Relaxed structures: La2Pd4CuGa3

In La2Pd4CuGa3, every La atom was replaced by Ce or Sm. Each began in the structure of La2Pd4CuGa3, and the atoms and the lattice relaxed within its symmetry.

Ce2Pd4CuGa3 (P-4m2), spin-polarized, relaxed in r2SCAN (VASP) (doubtful):
{"group": "P-4m2", "cell": {"a": 4.187, "c": 10.757}, "sites": [["Ce", "2g", 0, 0.5, 0.2604], ["Cu", "1c", 0.5, 0.5, 0.5], ["Ga", "1d", 0, 0, 0.5], ["Ga", "2g", 0, 0.5, 0.8701], ["Pd", "1a", 0, 0, 0], ["Pd", "1b", 0.5, 0.5, 0], ["Pd", "2g", 0, 0.5, 0.6373]]}
